Cd4ZnSeTe4 (I-4m2)

The starting structure is that of CdTe (F-43m), with 1/5 of the Cd replaced by Zn and 1/5 of the Te replaced by Se in one ordered arrangement.

We optimised the atoms and lattice with plane-wave HSE06 in our DFT code, keeping the symmetry. We then ran r2SCAN+SOC (our DFT code) and PBEsol+U (VASP; U = 5 eV on Zn d) on the result. For comparison we relaxed it with r2SCAN (our DFT code).

Computing times, on virtual CPUs of a shared AMD EPYC server
Method | k-points | One run
HSE06 (our DFT code) | 5×5×5 | 1.9 min on 8 CPUs
HSE06 (VASP) | 4×4×4 | not given
r2SCAN (our DFT code) | 5×5×5 | 88 s on 2 CPUs
PBEsol+U (VASP) | 5×5×5 | not given
r2SCAN+SOC (our DFT code) | 5×5×5 | 3.3 min on 2 CPUs
One run is the wall time to compute the 10-atom cell from scratch, at fixed geometry with those k-points, plus any analysis of its bands, orbitals and charges, which differs between methods. Semilocal runs correct the energies, forces and stresses of HSE06 (VASP) for a coarse k-mesh, and a single run's time leaves them out.

{"space_group": "I-4m2 (No. 119)", "abc_angstrom": [4.523, 4.523, 31.983], "angles": [90, 90, 90], "sites": [["Zn", "2a", 0, 0, 0], ["Se", "2d", 0.5, 0, 0.25], ["Cd", "4e", 0, 0, 0.4012], ["Cd", "4e", 0, 0, 0.2043], ["Te", "4f", 0.5, 0, 0.0456], ["Te", "4f", 0, 0.5, 0.1516]]}

Zn has 4 Te at 2.69 Å.

Property | HSE06 | r2SCAN | r2SCAN+SOC | PBEsol+U
Band gap (eV) | 1.47 | 1.10 | 0.84 | 0.54
Formation energy (eV/atom) | −0.623 | −0.591 | n/a | n/a
Volume per atom (Å³) | 32.72 | 32.54 | n/a | n/a
Harmonic-mean electron mass (m_e) | n/a | 0.094 | 0.086 | 0.052
Harmonic-mean hole mass (m_e) | n/a | 0.22 | 0.17 | 0.14

In HSE06 the gap is direct; the valence edge is mainly Te p; the conduction edge is mainly Cd s and Te s. PBEsol in our DFT code disagrees on the formation energy, giving −0.409 eV/atom.

At 0 K, PBEsol in our DFT code finds no imaginary vibration at the zone centre.